Orthorhombic Ag2HgSiS2Se2 from first principles

The starting structure is a calculated one from the Open Quantum Materials Database.

How was it computed?
The geometry is from r2SCAN (our DFT code, 500 eV cutoff) under symmetry constraints. Values from the hybrid HSE06 (VASP) and PBEsol (our DFT code) follow a separate relaxation.

Computing times, on virtual CPUs of a shared AMD EPYC server
Method | k-points | One run
r2SCAN (our DFT code) | 5×5×5 | 89 s on 1 CPU
r2SCAN (VASP) | 5×5×5 | not given
PBEsol (our DFT code) | 5×5×5 | 49 s on 1 CPU
mTASK (VASP) | 5×5×5 | not given
r2SCAN+SOC (our DFT code) | 5×5×5 | 87 s on 2 CPUs
HSE06 (VASP) | 3×3×3 | not given
HISS+SOC (our DFT code) | 3×3×3 | 3.8 min on 4 CPUs
One run is the wall time to compute the 8-atom cell from scratch, at fixed geometry with those k-points, plus any analysis of its bands, orbitals and charges, which differs between methods. Semilocal runs correct the energies, forces and stresses of HSE06 (VASP) and HISS+SOC (our DFT code) for a coarse k-mesh, and a single run's time leaves them out.

Spin-orbit coupling is left out of the properties listed below, though the crystal holds Hg. The formation energy's elemental references include the S8 molecule. The HSE06 k-mesh is coarse, which can put its gap about 0.1 eV off.

What does the calculation predict?
Band gap (eV): r2SCAN gives 0.44, HSE06 gives 1.10, PBEsol gives 0.09
Formation energy (eV/atom): r2SCAN gives −0.372, HSE06 gives −0.388, PBEsol gives −0.289
Volume per atom (Å³): r2SCAN gives 24.13, HSE06 gives 24.28, PBEsol gives 23.35
Bulk modulus (GPa): PBEsol gives 61
Harmonic-mean electron mass (m_e): r2SCAN gives 0.127, HSE06 gives 0.158

In r2SCAN the gap is indirect; the valence edge is mainly Se p and Ag d. The hybrid HISS+SOC in our DFT code disagrees on the band gap, giving 1.57 eV.

What is known of its stability?
At 0 K, r2SCAN finds no imaginary vibration at the zone centre, though local-orbital WC in the program SIESTA finds a vibration that is very soft or unstable.

Where are the atoms?
data_Ag2HgSiS2Se2
_symmetry_space_group_name_H-M 'Fmm2'
_symmetry_Int_Tables_number 42
_cell_length_a 8.007
_cell_length_b 8.2
_cell_length_c 11.759
_cell_angle_alpha 90
_cell_angle_beta 90
_cell_angle_gamma 90
loop_
_atom_site_label
_atom_site_fract_x
_atom_site_fract_y
_atom_site_fract_z
Si1 0 0 0.7284
S1 0.2833 0 0.1228
Se1 0 0.2835 0.3524
Ag1 0.25 0.25 0.5
Hg1 0 0 0.2453